Relaxed structures: CdSb

Biaxial strain was applied to CdSb in the (010) plane. Positive strain is tensile. The atoms and the rest of the lattice relaxed, so that the only stress is the imposed one.

CdSb (Pbca), relaxed in r2SCAN+rVV10 (VASP):
{"group": "Pbca", "cell": {"a": 6.507, "b": 8.297, "c": 8.589}, "sites": [["Cd", "8c", 0.0465, 0.6205, 0.8666], ["Sb", "8c", 0.1395, 0.0746, 0.1035]]}

CdSb (Pbca), -1% biaxial strain in the (010) plane, relaxed in PBE (VASP):
{"group": "Pbca", "cell": {"a": 6.531, "b": 8.484, "c": 8.633}, "sites": [["Cd", "8c", 0.0467, 0.6237, 0.8678], ["Sb", "8c", 0.1387, 0.0734, 0.1052]]}

CdSb (Pbca), -2% biaxial strain in the (010) plane, relaxed in PBE (VASP):
{"group": "Pbca", "cell": {"a": 6.465, "b": 8.578, "c": 8.545}, "sites": [["Cd", "8c", 0.0441, 0.6259, 0.8678], ["Sb", "8c", 0.1396, 0.0733, 0.1062]]}

CdSb (Pbca), -3% biaxial strain in the (010) plane, relaxed in PBE (VASP):
{"group": "Pbca", "cell": {"a": 6.399, "b": 8.659, "c": 8.458}, "sites": [["Cd", "8c", 0.0428, 0.6284, 0.8685], ["Sb", "8c", 0.1401, 0.0728, 0.1076]]}

CdSb (Pbca), -3% biaxial strain in the (010) plane, relaxed in r2SCAN+rVV10 (VASP):
{"group": "Pbca", "cell": {"a": 6.312, "b": 8.514, "c": 8.332}, "sites": [["Cd", "8c", 0.042, 0.6271, 0.8681], ["Sb", "8c", 0.1408, 0.0736, 0.1071]]}

CdSb (Pbca), -3% biaxial strain in the (010) plane, other dimensions held, relaxed in PBE (VASP):
{"group": "Pbca", "cell": {"a": 6.399, "b": 8.415, "c": 8.458}, "sites": [["Cd", "8c", 0.0469, 0.6263, 0.8675], ["Sb", "8c", 0.1408, 0.0735, 0.1068]]}
